Relaxed structures: Mg2MnWO6

In Mg2MnWO6, the spins of the Mn atoms were started parallel, alternating in sign from one plane of Mn to the next, or absent. The atoms, the lattice and the sizes of the moments relaxed in each state.

Mg2MnWO6 (P21/c), spins ferromagnetic, relaxed in r2SCAN (VASP):
{"group": "P2_1/c", "cell": {"a": 5.144, "b": 5.317, "c": 9.29, "beta": 123.46}, "sites": [["Mg", "4e", 0.2251, 0.5438, 0.2272], ["Mn", "2a", 0, 0, 0], ["O", "4e", 0.1355, 0.6713, 0.9538], ["O", "4e", 0.2433, 0.2018, 0.9031], ["O", "4e", 0.4053, 0.5969, 0.7734], ["W", "2d", 0.5, 0, 0.5]]}

Mg2MnWO6 (P21/c), spins ferromagnetic, relaxed in PBEsol (VASP):
{"group": "P2_1/c", "cell": {"a": 5.107, "b": 5.305, "c": 9.22, "beta": 123.37}, "sites": [["Mg", "4e", 0.2245, 0.5499, 0.2322], ["Mn", "2a", 0, 0, 0], ["O", "4e", 0.1316, 0.6769, 0.9488], ["O", "4e", 0.241, 0.1989, 0.9082], ["O", "4e", 0.4027, 0.5869, 0.7697], ["W", "2d", 0.5, 0, 0.5]]}

Mg2MnWO6 (P21/c), spins ferromagnetic, relaxed in GAM (VASP):
{"group": "P2_1/c", "cell": {"a": 5.205, "b": 5.323, "c": 9.62, "beta": 122.47}, "sites": [["Mg", "4e", 0.2216, 0.5299, 0.2219], ["Mn", "2a", 0, 0, 0], ["O", "4e", 0.1556, 0.6203, 0.7897], ["O", "4e", 0.2217, 0.1737, 0.5387], ["O", "4e", 0.4519, 0.7128, 0.6086], ["W", "2d", 0.5, 0, 0.5]]}

Mg2MnWO6 (P21/c), spins alternating (001) planes, relaxed in r2SCAN (VASP):
{"group": "P2_1/c", "cell": {"a": 5.144, "b": 5.317, "c": 9.286, "beta": 123.49}, "sites": [["Mg", "4e", 0.2253, 0.044, 0.7274], ["Mn", "2a", 0, 0, 0], ["O", "4e", 0.1354, 0.1714, 0.4535], ["O", "4e", 0.2436, 0.7016, 0.4034], ["O", "4e", 0.4049, 0.0963, 0.273], ["W", "2d", 0.5, 0, 0.5]]}

Mg2MnWO6 (P21/c), spins alternating (001) planes, relaxed in PBEsol (VASP):
{"group": "P2_1/c", "cell": {"a": 5.108, "b": 5.309, "c": 9.202, "beta": 123.5}, "sites": [["Mg", "4e", 0.2259, 0.0507, 0.7334], ["Mn", "2a", 0, 0, 0], ["O", "4e", 0.1309, 0.1767, 0.4475], ["O", "4e", 0.2428, 0.6981, 0.4096], ["O", "4e", 0.4008, 0.0848, 0.2681], ["W", "2d", 0.5, 0, 0.5]]}

Mg2MnWO6 (P21/c), spins alternating (001) planes, relaxed in GAM (VASP):
{"group": "P2_1/c", "cell": {"a": 5.21, "b": 5.326, "c": 9.602, "beta": 122.58}, "sites": [["Mg", "4e", 0.2212, 0.5302, 0.2225], ["Mn", "2a", 0, 0, 0], ["O", "4e", 0.1549, 0.6182, 0.7881], ["O", "4e", 0.2223, 0.1728, 0.5394], ["O", "4e", 0.4513, 0.7114, 0.6071], ["W", "2d", 0.5, 0, 0.5]]}

Mg2MnWO6 (P21/c), no spin, relaxed in r2SCAN (VASP):
{"group": "P2_1/c", "cell": {"a": 5.044, "b": 5.25, "c": 8.892, "beta": 123.8}, "sites": [["Mg", "4e", 0.2281, 0.5613, 0.2427], ["Mn", "2a", 0, 0, 0], ["O", "4e", 0.125, 0.6897, 0.9406], ["O", "4e", 0.2451, 0.1936, 0.9277], ["O", "4e", 0.3844, 0.5586, 0.7522], ["W", "2d", 0.5, 0, 0.5]]}

Mg2MnWO6 (P21/c), no spin, relaxed in PBEsol (VASP):
{"group": "P2_1/c", "cell": {"a": 5.035, "b": 5.242, "c": 8.839, "beta": 123.9}, "sites": [["Mg", "4e", 0.2282, 0.5628, 0.2445], ["Mn", "2a", 0, 0, 0], ["O", "4e", 0.1228, 0.6925, 0.9391], ["O", "4e", 0.2449, 0.1919, 0.9319], ["O", "4e", 0.379, 0.5512, 0.7485], ["W", "2d", 0.5, 0, 0.5]]}

Mg2MnWO6 (P21/c), no spin, relaxed in GAM (VASP):
{"group": "P2_1/c", "cell": {"a": 5.129, "b": 5.282, "c": 9.076, "beta": 124.07}, "sites": [["Mg", "4e", 0.2361, 0.5523, 0.243], ["Mn", "2a", 0, 0, 0], ["O", "4e", 0.1261, 0.6855, 0.9418], ["O", "4e", 0.2507, 0.192, 0.9291], ["O", "4e", 0.3817, 0.5608, 0.7543], ["W", "2d", 0.5, 0, 0.5]]}
